Crystal record: InB3N2As2 (Imm2)

InB3N2As2 was modelled from AlB3N2P2 (Imm2; itself made from BN by substitution) by replacing P by As, then replacing Al by In.

VASP relaxed the cell in r2SCAN+D3(BJ), with PBE PAW potentials (B, N, As, In_d), a 520 eV cutoff, Gaussian smearing of 0.1 eV. A copy was also relaxed with PBE+D3(BJ) (VASP).

Computing times, on virtual CPUs of a shared server
Method | k-points | One run
r2SCAN+D3(BJ) (VASP) | 11×11×11 | not given
r2SCAN+D3(BJ) (GPAW) | 11×11×11 | 35 min on 8 CPUs
PBE+D3(BJ) (VASP) | 11×11×11 | not given
r2SCAN+rVV10 (VASP) | 11×11×11 | not given
One run is the wall time to compute the 8-atom cell from scratch, at fixed geometry with those k-points, plus any analysis of its bands, orbitals and charges, which differs between methods.

The cell's proportions changed by 44% as it relaxed. A machine-learned potential finds that this structure, once disturbed, distorts and gains at least 105 meV per atom.

Band gap (eV): r2SCAN+D3(BJ) gives 0.64, PBE+D3(BJ) gives 0.66
Formation energy (eV/atom): r2SCAN+D3(BJ) gives 0.249, PBE+D3(BJ) gives 0.367
Volume per atom (Å³): r2SCAN+D3(BJ) gives 15.74, PBE+D3(BJ) gives 15.01
Harmonic-mean electron mass (m_e): r2SCAN+D3(BJ) gives 0.718

In r2SCAN+D3(BJ) the gap is indirect; the valence edge is mainly N p; the conduction edge is mainly B p. Local-orbital LDA in the program CP2K disagrees on the harmonic-mean electron mass, giving 0.422 m_e. The tight-binding model GFN1-xTB has no result, as it relaxes the crystal to another structure.

In r2SCAN+D3(BJ) it is unstable against its elements.

The crystal is orthorhombic (Imm2). Its primitive cell in extended XYZ format, in Å:
8
Lattice="-3.1591 0 0 0 0 -5.5206 1.5795 -7.2179 -2.7603" pbc="T T T"
B 0 -3.658 -5.366
B 0 0 -2.053
B -1.58 -3.56 -2.605
N 0 0 -3.447
N -1.58 0 -1.344
In -1.58 0 -4.764
As -1.58 -3.071 -4.472
As 0 -4.147 -1.712